Relaxed structures: C6H3Cl3

Biaxial strain was applied to C6H3Cl3 in the (001) plane. Positive strain is tensile. The atoms and the rest of the lattice relaxed, so that the only stress is the imposed one.

C6H3Cl3 (C2/c), relaxed in r2SCAN+D3(BJ) (our DFT code):
{"group": "C2/c", "cell": {"a": 9.506, "b": 11.132, "c": 6.939, "beta": 109.15}, "sites": [["C", "4e", 0, 0.3125, 0.75], ["C", "4e", 0, 0.4368, 0.25], ["C", "8f", 0.1338, 0.4987, 0.806], ["C", "8f", 0.134, 0.374, 0.8045], ["Cl", "4e", 0, 0.2828, 0.25], ["Cl", "8f", 0.1982, 0.0733, 0.6204], ["H", "4e", 0, 0.2154, 0.75], ["H", "8f", 0.2389, 0.3265, 0.8449]]}

C6H3Cl3 (C2/c), -0.8% biaxial strain in the (001) plane, relaxed in HSE06+D3 (VASP):
{"group": "C2/c", "cell": {"a": 9.488, "b": 11.211, "c": 7.242, "beta": 109.79}, "sites": [["C", "4e", 0, 0.311, 0.25], ["C", "4e", 0, 0.4405, 0.75], ["C", "8f", 0.1345, 0.4958, 0.3078], ["C", "8f", 0.1346, 0.3721, 0.3063], ["Cl", "4e", 0, 0.2886, 0.75], ["Cl", "8f", 0.1977, 0.0692, 0.1174], ["H", "4e", 0, 0.2145, 0.25], ["H", "8f", 0.2402, 0.3249, 0.3484]]}

C6H3Cl3 (C2/c), -0.8% biaxial strain in the (001) plane, relaxed in rVV10 (our DFT code):
{"group": "C2/c", "cell": {"a": 9.254, "b": 11.106, "c": 6.942, "beta": 109.43}, "sites": [["C", "4e", 0, 0.3074, 0.25], ["C", "4e", 0, 0.4399, 0.75], ["C", "8f", 0.1385, 0.4952, 0.31], ["C", "8f", 0.1388, 0.3694, 0.3082], ["Cl", "4e", 0, 0.2839, 0.75], ["Cl", "8f", 0.1868, 0.0702, 0.1105], ["H", "4e", 0, 0.2094, 0.25], ["H", "8f", 0.2474, 0.3214, 0.3508]]}

C6H3Cl3 (C2/c), -0.8% biaxial strain in the (001) plane, relaxed in r2SCAN+D3(BJ) (our DFT code):
{"group": "C2/c", "cell": {"a": 9.431, "b": 11.037, "c": 6.975, "beta": 109.29}, "sites": [["C", "4e", 0, 0.3076, 0.75], ["C", "4e", 0, 0.4396, 0.25], ["C", "8f", 0.135, 0.4953, 0.8082], ["C", "8f", 0.1352, 0.3696, 0.8065], ["Cl", "4e", 0, 0.2843, 0.25], ["Cl", "8f", 0.1956, 0.0704, 0.6153], ["H", "4e", 0, 0.2096, 0.75], ["H", "8f", 0.2411, 0.3217, 0.8482]]}

C6H3Cl3 (C2/c), -0.8% biaxial strain in the (001) plane, relaxed in r2SCAN+rVV10 (our DFT code):
{"group": "C2/c", "cell": {"a": 9.369, "b": 11.046, "c": 6.882, "beta": 108.96}, "sites": [["C", "4e", 0, 0.3089, 0.75], ["C", "4e", 0, 0.4385, 0.25], ["C", "8f", 0.1356, 0.4965, 0.8078], ["C", "8f", 0.1359, 0.3708, 0.8062], ["Cl", "4e", 0, 0.2833, 0.25], ["Cl", "8f", 0.1943, 0.0716, 0.6163], ["H", "4e", 0, 0.2109, 0.75], ["H", "8f", 0.2424, 0.3229, 0.8476]]}

C6H3Cl3 (C2/c), -1.6% biaxial strain in the (001) plane, relaxed in HSE06+D3 (VASP):
{"group": "C2/c", "cell": {"a": 9.413, "b": 11.12, "c": 7.278, "beta": 109.2}, "sites": [["C", "4e", 0, 0.3076, 0.75], ["C", "4e", 0, 0.4419, 0.25], ["C", "8f", 0.135, 0.4938, 0.8099], ["C", "8f", 0.1351, 0.3692, 0.8083], ["Cl", "4e", 0, 0.2889, 0.25], ["Cl", "8f", 0.1966, 0.0678, 0.6126], ["H", "4e", 0, 0.2103, 0.75], ["H", "8f", 0.2413, 0.3216, 0.8519]]}

C6H3Cl3 (C2/c), -1.6% biaxial strain in the (001) plane, relaxed in rVV10 (our DFT code):
{"group": "C2/c", "cell": {"a": 9.181, "b": 11.017, "c": 6.963, "beta": 108.44}, "sites": [["C", "4e", 0, 0.305, 0.25], ["C", "4e", 0, 0.4403, 0.75], ["C", "8f", 0.1387, 0.4942, 0.3116], ["C", "8f", 0.139, 0.3675, 0.3096], ["Cl", "4e", 0, 0.283, 0.75], ["Cl", "8f", 0.1864, 0.0698, 0.107], ["H", "4e", 0, 0.2063, 0.25], ["H", "8f", 0.2479, 0.3191, 0.3532]]}

C6H3Cl3 (C2/c), -1.6% biaxial strain in the (001) plane, relaxed in r2SCAN+D3(BJ) (our DFT code):
{"group": "C2/c", "cell": {"a": 9.358, "b": 10.948, "c": 6.986, "beta": 108.23}, "sites": [["C", "4e", 0, 0.3062, 0.75], ["C", "4e", 0, 0.439, 0.25], ["C", "8f", 0.1351, 0.4954, 0.8087], ["C", "8f", 0.1355, 0.3687, 0.8069], ["Cl", "4e", 0, 0.2824, 0.25], ["Cl", "8f", 0.1952, 0.0711, 0.6146], ["H", "4e", 0, 0.2075, 0.75], ["H", "8f", 0.2416, 0.3204, 0.8488]]}

C6H3Cl3 (C2/c), -1.6% biaxial strain in the (001) plane, relaxed in r2SCAN+rVV10 (our DFT code):
{"group": "C2/c", "cell": {"a": 9.297, "b": 10.957, "c": 6.883, "beta": 107.71}, "sites": [["C", "4e", 0, 0.3079, 0.75], ["C", "4e", 0, 0.4374, 0.25], ["C", "8f", 0.1356, 0.497, 0.8081], ["C", "8f", 0.136, 0.3704, 0.8065], ["Cl", "4e", 0, 0.2809, 0.25], ["Cl", "8f", 0.1942, 0.0727, 0.6157], ["H", "4e", 0, 0.2092, 0.75], ["H", "8f", 0.2426, 0.3221, 0.8481]]}

C6H3Cl3 (C2/c), -2.4% biaxial strain in the (001) plane, relaxed in HSE06+D3 (VASP):
{"group": "C2/c", "cell": {"a": 9.338, "b": 11.03, "c": 7.31, "beta": 108.0}, "sites": [["C", "4e", 0, 0.3069, 0.25], ["C", "4e", 0, 0.4407, 0.75], ["C", "8f", 0.135, 0.4946, 0.3117], ["C", "8f", 0.1351, 0.3689, 0.3101], ["Cl", "4e", 0, 0.2863, 0.75], ["Cl", "8f", 0.1967, 0.0692, 0.1088], ["H", "4e", 0, 0.2088, 0.25], ["H", "8f", 0.2413, 0.321, 0.355]]}

C6H3Cl3 (C2/c), -2.4% biaxial strain in the (001) plane, relaxed in rVV10 (our DFT code):
{"group": "C2/c", "cell": {"a": 9.109, "b": 10.927, "c": 6.997, "beta": 107.41}, "sites": [["C", "4e", 0, 0.3025, 0.75], ["C", "4e", 0, 0.4408, 0.25], ["C", "8f", 0.1387, 0.4932, 0.8136], ["C", "8f", 0.1392, 0.3655, 0.8113], ["Cl", "4e", 0, 0.2822, 0.25], ["Cl", "8f", 0.1863, 0.0693, 0.6025], ["H", "4e", 0, 0.203, 0.75], ["H", "8f", 0.2483, 0.3167, 0.8561]]}

C6H3Cl3 (C2/c), -2.4% biaxial strain in the (001) plane, relaxed in r2SCAN+D3(BJ) (our DFT code):
{"group": "C2/c", "cell": {"a": 9.287, "b": 10.859, "c": 7.0, "beta": 106.87}, "sites": [["C", "4e", 0, 0.3051, 0.25], ["C", "4e", 0, 0.4381, 0.75], ["C", "8f", 0.135, 0.4958, 0.3102], ["C", "8f", 0.1354, 0.3681, 0.3083], ["Cl", "4e", 0, 0.2802, 0.75], ["Cl", "8f", 0.1956, 0.072, 0.1112], ["H", "4e", 0, 0.2056, 0.25], ["H", "8f", 0.2415, 0.3195, 0.3512]]}

C6H3Cl3 (C2/c), -2.4% biaxial strain in the (001) plane, relaxed in r2SCAN+rVV10 (our DFT code):
{"group": "C2/c", "cell": {"a": 9.226, "b": 10.867, "c": 6.908, "beta": 106.65}, "sites": [["C", "4e", 0, 0.3058, 0.25], ["C", "4e", 0, 0.4375, 0.75], ["C", "8f", 0.1357, 0.4964, 0.3102], ["C", "8f", 0.1362, 0.3688, 0.3083], ["Cl", "4e", 0, 0.2797, 0.75], ["Cl", "8f", 0.194, 0.0727, 0.1112], ["H", "4e", 0, 0.2063, 0.25], ["H", "8f", 0.243, 0.3202, 0.3513]]}

C6H3Cl3 (C2/c), -2.4% biaxial strain in the (001) plane, other dimensions held, relaxed in HSE06+D3 (VASP):
{"group": "C2/c", "cell": {"a": 9.339, "b": 11.03, "c": 7.204, "beta": 109.85}, "sites": [["C", "4e", 0, 0.3058, 0.75], ["C", "4e", 0, 0.4418, 0.25], ["C", "8f", 0.1366, 0.4935, 0.8108], ["C", "8f", 0.1367, 0.3678, 0.809], ["Cl", "4e", 0, 0.2875, 0.25], ["Cl", "8f", 0.1931, 0.068, 0.6101], ["H", "4e", 0, 0.2077, 0.75], ["H", "8f", 0.244, 0.3199, 0.8528]]}

C6H3Cl3 (C2/c), -2.4% biaxial strain in the (001) plane, other dimensions held, relaxed in rVV10 (our DFT code):
{"group": "C2/c", "cell": {"a": 9.108, "b": 10.927, "c": 6.905, "beta": 109.8}, "sites": [["C", "4e", 0, 0.301, 0.25], ["C", "4e", 0, 0.4424, 0.75], ["C", "8f", 0.1408, 0.4916, 0.3134], ["C", "8f", 0.1412, 0.364, 0.3108], ["Cl", "4e", 0, 0.284, 0.75], ["Cl", "8f", 0.1816, 0.0678, 0.1022], ["H", "4e", 0, 0.2014, 0.25], ["H", "8f", 0.2481, 0.1848, 0.6449]]}

C6H3Cl3 (C2/c), -2.4% biaxial strain in the (001) plane, other dimensions held, relaxed in r2SCAN+D3(BJ) (our DFT code):
{"group": "C2/c", "cell": {"a": 9.284, "b": 10.859, "c": 6.921, "beta": 108.64}, "sites": [["C", "4e", 0, 0.3028, 0.75], ["C", "4e", 0, 0.4404, 0.25], ["C", "8f", 0.1365, 0.4935, 0.8102], ["C", "8f", 0.1368, 0.3658, 0.808], ["Cl", "4e", 0, 0.2826, 0.25], ["Cl", "8f", 0.1922, 0.0696, 0.6105], ["H", "4e", 0, 0.2033, 0.75], ["H", "8f", 0.244, 0.3172, 0.8506]]}

C6H3Cl3 (C2/c), -2.4% biaxial strain in the (001) plane, other dimensions held, relaxed in r2SCAN+rVV10 (our DFT code):
{"group": "C2/c", "cell": {"a": 9.222, "b": 10.867, "c": 6.84, "beta": 108.82}, "sites": [["C", "4e", 0, 0.3033, 0.75], ["C", "4e", 0, 0.4401, 0.25], ["C", "8f", 0.1375, 0.4938, 0.8104], ["C", "8f", 0.1379, 0.3662, 0.8083], ["Cl", "4e", 0, 0.2824, 0.25], ["Cl", "8f", 0.1899, 0.07, 0.61], ["H", "4e", 0, 0.2037, 0.75], ["H", "8f", 0.2461, 0.3176, 0.851]]}
